Relaxed structures: La7In

A uniaxial stress strained La7In along [110]. Positive strain is tensile. The atoms and the rest of the lattice relaxed, so that the only stress is the imposed one.

La7In (Fm-3m), relaxed in MS0 (VASP):
{"group": "Fm-3m", "cell": {"a": 10.21}, "sites": [["In", "4b", 0, 0, 0.5], ["La", "4a", 0, 0, 0], ["La", "24d", 0, 0.25, 0.25]]}

La7In (Fm-3m), relaxed in HISS (our DFT code):
{"group": "Fm-3m", "cell": {"a": 10.516}, "sites": [["In", "4b", 0, 0, 0.5], ["La", "4a", 0, 0, 0], ["La", "24d", 0, 0.25, 0.25]]}

La7In (Fm-3m), relaxed in AM05 (SIESTA):
{"group": "Fm-3m", "cell": {"a": 10.155}, "sites": [["In", "4b", 0, 0, 0.5], ["La", "4a", 0, 0, 0], ["La", "24d", 0, 0.25, 0.25]]}

La7In (Fm-3m), +1.5% uniaxial strain along [110], relaxed in PBEsol (our DFT code):
{"group": "Immm", "cell": {"a": 7.124, "b": 7.206, "c": 9.927}, "sites": [["In", "2c", 0, 0, 0.5], ["La", "2a", 0, 0, 0], ["La", "2b", 0, 0.5, 0.5], ["La", "2d", 0, 0.5, 0], ["La", "8k", 0.25, 0.25, 0.25]]}

La7In (Fm-3m), +1.5% uniaxial strain along [110], relaxed in r2SCAN (our DFT code):
{"group": "Immm", "cell": {"a": 7.321, "b": 7.391, "c": 10.147}, "sites": [["In", "2c", 0, 0, 0.5], ["La", "2a", 0, 0, 0], ["La", "2b", 0, 0.5, 0.5], ["La", "2d", 0, 0.5, 0], ["La", "8k", 0.25, 0.25, 0.25]]}

La7In (Fm-3m), +1.5% uniaxial strain along [110], relaxed in MS0 (VASP):
{"group": "Immm", "cell": {"a": 7.253, "b": 7.328, "c": 10.072}, "sites": [["In", "2c", 0, 0, 0.5], ["La", "2a", 0, 0, 0], ["La", "2b", 0, 0.5, 0.5], ["La", "2d", 0, 0.5, 0], ["La", "8k", 0.25, 0.25, 0.25]]}

La7In (Fm-3m), +1.5% uniaxial strain along [110], relaxed in HISS (our DFT code):
{"group": "Immm", "cell": {"a": 7.494, "b": 7.548, "c": 10.315}, "sites": [["In", "2c", 0, 0, 0.5], ["La", "2a", 0, 0, 0], ["La", "2b", 0, 0.5, 0.5], ["La", "2d", 0, 0.5, 0], ["La", "8k", 0.25, 0.25, 0.25]]}

La7In (Fm-3m), +1.5% uniaxial strain along [110], relaxed in HSE06 (our DFT code):
{"group": "Immm", "cell": {"a": 7.406, "b": 7.47, "c": 10.239}, "sites": [["In", "2c", 0, 0, 0.5], ["La", "2a", 0, 0, 0], ["La", "2b", 0, 0.5, 0.5], ["La", "2d", 0, 0.5, 0], ["La", "8k", 0.25, 0.25, 0.25]]}

La7In (Fm-3m), +1.5% uniaxial strain along [110], relaxed in AM05 (SIESTA):
{"group": "Immm", "cell": {"a": 7.212, "b": 7.29, "c": 10.028}, "sites": [["In", "2c", 0, 0, 0.5], ["La", "2a", 0, 0, 0], ["La", "2b", 0, 0.5, 0.5], ["La", "2d", 0, 0.5, 0], ["La", "8k", 0.25, 0.25, 0.25]]}

La7In (Fm-3m), +3% uniaxial strain along [110], relaxed in PBEsol (our DFT code):
{"group": "Immm", "cell": {"a": 7.142, "b": 7.313, "c": 9.827}, "sites": [["In", "2c", 0, 0, 0.5], ["La", "2a", 0, 0, 0], ["La", "2b", 0, 0.5, 0.5], ["La", "2d", 0, 0.5, 0], ["La", "8k", 0.25, 0.25, 0.25]]}

La7In (Fm-3m), +3% uniaxial strain along [110], relaxed in r2SCAN (our DFT code):
{"group": "Immm", "cell": {"a": 7.348, "b": 7.5, "c": 10.026}, "sites": [["In", "2c", 0, 0, 0.5], ["La", "2a", 0, 0, 0], ["La", "2b", 0, 0.5, 0.5], ["La", "2d", 0, 0.5, 0], ["La", "8k", 0.25, 0.25, 0.25]]}

La7In (Fm-3m), +3% uniaxial strain along [110], relaxed in MS0 (VASP):
{"group": "Immm", "cell": {"a": 7.276, "b": 7.436, "c": 9.961}, "sites": [["In", "2c", 0, 0, 0.5], ["La", "2a", 0, 0, 0], ["La", "2b", 0, 0.5, 0.5], ["La", "2d", 0, 0.5, 0], ["La", "8k", 0.25, 0.25, 0.25]]}

La7In (Fm-3m), +3% uniaxial strain along [110], relaxed in HISS (our DFT code):
{"group": "Immm", "cell": {"a": 7.539, "b": 7.659, "c": 10.147}, "sites": [["In", "2c", 0, 0, 0.5], ["La", "2a", 0, 0, 0], ["La", "2b", 0, 0.5, 0.5], ["La", "2d", 0, 0.5, 0], ["La", "8k", 0.25, 0.25, 0.25]]}

La7In (Fm-3m), +3% uniaxial strain along [110], relaxed in HSE06 (our DFT code):
{"group": "Immm", "cell": {"a": 7.442, "b": 7.58, "c": 10.097}, "sites": [["In", "2c", 0, 0, 0.5], ["La", "2a", 0, 0, 0], ["La", "2b", 0, 0.5, 0.5], ["La", "2d", 0, 0.5, 0], ["La", "8k", 0.25, 0.25, 0.25]]}

La7In (Fm-3m), +3% uniaxial strain along [110], relaxed in AM05 (SIESTA):
{"group": "Immm", "cell": {"a": 7.247, "b": 7.398, "c": 9.902}, "sites": [["In", "2c", 0, 0, 0.5], ["La", "2a", 0, 0, 0], ["La", "2b", 0, 0.5, 0.5], ["La", "2d", 0, 0.5, 0], ["La", "8k", 0.25, 0.25, 0.25]]}

La7In (Fm-3m), +4.5% uniaxial strain along [110], relaxed in PBEsol (our DFT code):
{"group": "Immm", "cell": {"a": 7.155, "b": 7.419, "c": 9.738}, "sites": [["In", "2c", 0, 0, 0.5], ["La", "2a", 0, 0, 0], ["La", "2b", 0, 0.5, 0.5], ["La", "2d", 0, 0.5, 0], ["La", "8k", 0.25, 0.25, 0.25]]}

La7In (Fm-3m), +4.5% uniaxial strain along [110], relaxed in r2SCAN (our DFT code):
{"group": "Immm", "cell": {"a": 7.37, "b": 7.609, "c": 9.916}, "sites": [["In", "2c", 0, 0, 0.5], ["La", "2a", 0, 0, 0], ["La", "2b", 0, 0.5, 0.5], ["La", "2d", 0, 0.5, 0], ["La", "8k", 0.25, 0.25, 0.25]]}

La7In (Fm-3m), +4.5% uniaxial strain along [110], relaxed in MS0 (VASP):
{"group": "Immm", "cell": {"a": 7.294, "b": 7.545, "c": 9.861}, "sites": [["In", "2c", 0, 0, 0.5], ["La", "2a", 0, 0, 0], ["La", "2b", 0, 0.5, 0.5], ["La", "2d", 0, 0.5, 0], ["La", "8k", 0.25, 0.25, 0.25]]}

La7In (Fm-3m), +4.5% uniaxial strain along [110], relaxed in HISS (our DFT code):
{"group": "Immm", "cell": {"a": 7.569, "b": 7.771, "c": 10.006}, "sites": [["In", "2c", 0, 0, 0.5], ["La", "2a", 0, 0, 0], ["La", "2b", 0, 0.5, 0.5], ["La", "2d", 0, 0.5, 0], ["La", "8k", 0.25, 0.25, 0.25]]}

La7In (Fm-3m), +4.5% uniaxial strain along [110], relaxed in HSE06 (our DFT code):
{"group": "Immm", "cell": {"a": 7.471, "b": 7.69, "c": 9.965}, "sites": [["In", "2c", 0, 0, 0.5], ["La", "2a", 0, 0, 0], ["La", "2b", 0, 0.5, 0.5], ["La", "2d", 0, 0.5, 0], ["La", "8k", 0.25, 0.25, 0.25]]}

La7In (Fm-3m), +4.5% uniaxial strain along [110], relaxed in AM05 (SIESTA):
{"group": "Immm", "cell": {"a": 7.274, "b": 7.505, "c": 9.786}, "sites": [["In", "2c", 0, 0, 0.5], ["La", "2a", 0, 0, 0], ["La", "2b", 0, 0.5, 0.5], ["La", "2d", 0, 0.5, 0], ["La", "8k", 0.25, 0.25, 0.25]]}

La7In (Fm-3m), +4.5% uniaxial strain along [110], other dimensions held, relaxed in PBEsol (our DFT code):
{"group": "Immm", "cell": {"a": 7.1, "b": 7.419, "c": 10.04}, "sites": [["In", "2c", 0, 0, 0.5], ["La", "2a", 0, 0, 0], ["La", "2b", 0, 0.5, 0.5], ["La", "2d", 0, 0.5, 0], ["La", "8k", 0.25, 0.25, 0.25]]}

La7In (Fm-3m), +4.5% uniaxial strain along [110], other dimensions held, relaxed in r2SCAN (our DFT code):
{"group": "Immm", "cell": {"a": 7.282, "b": 7.609, "c": 10.298}, "sites": [["In", "2c", 0, 0, 0.5], ["La", "2a", 0, 0, 0], ["La", "2b", 0, 0.5, 0.5], ["La", "2d", 0, 0.5, 0], ["La", "8k", 0.25, 0.25, 0.25]]}

La7In (Fm-3m), +4.5% uniaxial strain along [110], other dimensions held, relaxed in MS0 (VASP):
{"group": "Immm", "cell": {"a": 7.22, "b": 7.545, "c": 10.21}, "sites": [["In", "2c", 0, 0, 0.5], ["La", "2a", 0, 0, 0], ["La", "2b", 0, 0.5, 0.5], ["La", "2d", 0, 0.5, 0], ["La", "8k", 0.25, 0.25, 0.25]]}

La7In (Fm-3m), +4.5% uniaxial strain along [110], other dimensions held, relaxed in HISS (our DFT code):
{"group": "Immm", "cell": {"a": 7.436, "b": 7.771, "c": 10.516}, "sites": [["In", "2c", 0, 0, 0.5], ["La", "2a", 0, 0, 0], ["La", "2b", 0, 0.5, 0.5], ["La", "2d", 0, 0.5, 0], ["La", "8k", 0.25, 0.25, 0.25]]}

La7In (Fm-3m), +4.5% uniaxial strain along [110], other dimensions held, relaxed in HSE06 (our DFT code):
{"group": "Immm", "cell": {"a": 7.359, "b": 7.69, "c": 10.407}, "sites": [["In", "2c", 0, 0, 0.5], ["La", "2a", 0, 0, 0], ["La", "2b", 0, 0.5, 0.5], ["La", "2d", 0, 0.5, 0], ["La", "8k", 0.25, 0.25, 0.25]]}

La7In (Fm-3m), +4.5% uniaxial strain along [110], other dimensions held, relaxed in AM05 (SIESTA):
{"group": "Immm", "cell": {"a": 7.182, "b": 7.505, "c": 10.157}, "sites": [["In", "2c", 0, 0, 0.5], ["La", "2a", 0, 0, 0], ["La", "2b", 0, 0.5, 0.5], ["La", "2d", 0, 0.5, 0], ["La", "8k", 0.25, 0.25, 0.25]]}
